Crystal record: MgAs3P (Pc)

This crystal was built from MgP4 (P21/c) by replacing 75% of the P by As in an ordered pattern.

VASP relaxed the cell in HSE06, with PBE PAW potentials (Mg, P, As), a 370 eV cutoff, Gaussian smearing of 0.02 eV, 25% exact exchange screened at 0.2 1/Å, and energies, forces and stresses corrected to twice the k-points along each axis by r2SCAN's change. A copy was also relaxed with r2SCAN (VASP) and the machine-learned potential PET-OMat-S.

Computing times, on virtual CPUs of a shared Intel Xeon server
Method | k-points | One run
HSE06 (VASP) | 3×3×2 | 4.6 min on 1 CPU
r2SCAN (VASP) | 5×5×4 | 3.8 min on 1 CPU
SCAN+rVV10 (VASP) | 5×5×4 | 3.7 min on 1 CPU
r2SCAN+rVV10 (VASP) | 5×5×4 | 4.5 min on 1 CPU
r2SCANh (VASP) | 3×3×2 | 3.3 min on 1 CPU
G0W0@r2SCAN (VASP) | 4×4×2 | 67 min on 16 CPUs
evGW0@r2SCAN (VASP) | 3×3×2 | 16 min on 16 CPUs
PET-OMat-S | n/a | under 1 s on 1 CPU
One run is the wall time to compute the 10-atom cell from scratch, at fixed geometry with those k-points, plus any analysis of its bands, orbitals and charges, which differs between methods. Semilocal runs correct the energies, forces and stresses of HSE06 (VASP) for a coarse k-mesh, and a single run's time leaves them out.

The formation energy's elemental references include orthorhombic P. Optical values are for the mean permittivity over polarisations, from direct transitions, broadened by 0.1 eV or more, and lack excitons, local fields and phonons. They have a k-mesh of their own (8×8×6), which can leave them a few per cent off. For HSE06 they come from its own bands, often on a coarser mesh. The onset of absorption is not the band gap. In tests on known crystals, it was typically 23% too low in PBEsol and 8% too low in r2SCAN, but 9% too high with the hybrid HSE06. The HSE06 k-mesh is coarse, which can put its gap about 0.05 eV off.

The crystal is monoclinic (Pc). Its primitive cell in fractional coordinates:
a, b, c = 5.323, 5.365, 7.915 Å; α, β, γ = 90°, 98.32°, 90°
Mg 0.9865 0.5171 0.4971
Mg 0.9865 0.9829 0.9971
As 0.2443 0.7173 0.2556
As 0.7701 0.2982 0.7512
As 0.7701 0.2018 0.2512
As 0.2443 0.7827 0.7556
As 0.3919 0.1191 0.5923
As 0.3919 0.3809 0.0922
P 0.6072 0.8886 0.4039
P 0.6072 0.6114 0.9039

Band gap (eV): HSE06 gives 0.73, r2SCAN gives 0.36
Formation energy (eV/atom): HSE06 gives −0.306, r2SCAN gives −0.311, PET-OMat-S gives −0.224
Volume per atom (Å³): HSE06 gives 22.37, r2SCAN gives 22.49, PET-OMat-S gives 23.00
Onset of strong absorption (10 per μm), in eV: HSE06 gives 2.36, r2SCAN gives 1.97

In HSE06 the gap is indirect; the valence edge is mainly As p. The self-consistent evGW0@r2SCAN in the program VASP gives a band gap of 0.80 eV. PBEsol in the program VASP disagrees on the band gap, giving 0.00 eV.

At 0 K, PBEsol in the program VASP finds no imaginary vibration at the zone centre. Its HSE06 energy of mixing from MgP4 and MgAs4 in the P21/c structure is +22 meV/atom.